Relaxed structures: Ge4SSe3

A uniaxial stress strained Ge4SSe3 along [010]. Positive strain is tensile. Indices refer to the conventional cell of the ordered crystal (Pm). The atoms and the rest of the lattice relaxed, so that the only stress is the imposed one.

Ge4SSe3 (Pm), -1% uniaxial strain along [010], relaxed in rev-vdW-DF2 (VASP):
{"group": "Pm", "cell": {"a": 4.413, "b": 3.805, "c": 10.923, "beta": 90.32}, "sites": [["Ge", "1a", 0.6095, 0, 0.6194], ["Ge", "1a", 0.8967, 0, 0.1314], ["Ge", "1b", 0.1153, 0.5, 0.8761], ["Ge", "1b", 0.3629, 0.5, 0.3796], ["S", "1a", 0.0034, 0, 0.3506], ["Se", "1a", 0.5083, 0, 0.8525], ["Se", "1b", 0.003, 0.5, 0.6419], ["Se", "1b", 0.5009, 0.5, 0.1485]]}

Ge4SSe3 (Pm), -0.5% uniaxial strain along [010], relaxed in rev-vdW-DF2 (VASP):
{"group": "Pm", "cell": {"a": 4.391, "b": 3.825, "c": 10.921, "beta": 90.3}, "sites": [["Ge", "1a", 0.6084, 0, 0.6196], ["Ge", "1a", 0.8981, 0, 0.1317], ["Ge", "1b", 0.1142, 0.5, 0.8758], ["Ge", "1b", 0.3637, 0.5, 0.3795], ["S", "1a", 0.0031, 0, 0.351], ["Se", "1a", 0.5085, 0, 0.8526], ["Se", "1b", 0.0032, 0.5, 0.6416], ["Se", "1b", 0.5008, 0.5, 0.1482]]}

Ge4SSe3 (Pm), +0.5% uniaxial strain along [010], relaxed in rev-vdW-DF2 (VASP):
{"group": "Pm", "cell": {"a": 4.349, "b": 3.863, "c": 10.938, "beta": 90.34}, "sites": [["Ge", "1a", 0.6056, 0, 0.6205], ["Ge", "1a", 0.9007, 0, 0.1328], ["Ge", "1b", 0.1119, 0.5, 0.8747], ["Ge", "1b", 0.3662, 0.5, 0.3786], ["S", "1a", 0.0031, 0, 0.3515], ["Se", "1a", 0.5088, 0, 0.853], ["Se", "1b", 0.0031, 0.5, 0.6411], ["Se", "1b", 0.5005, 0.5, 0.1478]]}

Ge4SSe3 (Pm), +1% uniaxial strain along [010], relaxed in rev-vdW-DF2 (VASP):
{"group": "Pm", "cell": {"a": 4.327, "b": 3.882, "c": 10.944, "beta": 90.33}, "sites": [["Ge", "1a", 0.6043, 0, 0.6208], ["Ge", "1a", 0.902, 0, 0.1334], ["Ge", "1b", 0.1106, 0.5, 0.8741], ["Ge", "1b", 0.3675, 0.5, 0.3782], ["S", "1a", 0.003, 0, 0.3519], ["Se", "1a", 0.5091, 0, 0.8532], ["Se", "1b", 0.0034, 0.5, 0.6408], ["Se", "1b", 0.5002, 0.5, 0.1475]]}

Ge4SSe3 (Pm), +1% uniaxial strain along [010], other dimensions held, relaxed in rev-vdW-DF2 (VASP):
{"group": "Pm", "cell": {"a": 4.37, "b": 3.882, "c": 10.929, "beta": 90.32}, "sites": [["Ge", "1a", 0.6071, 0, 0.6203], ["Ge", "1a", 0.8995, 0, 0.133], ["Ge", "1b", 0.113, 0.5, 0.8746], ["Ge", "1b", 0.365, 0.5, 0.3786], ["S", "1a", 0.0045, 0, 0.3516], ["Se", "1a", 0.5072, 0, 0.8528], ["Se", "1b", 0.0017, 0.5, 0.6411], ["Se", "1b", 0.5019, 0.5, 0.148]]}
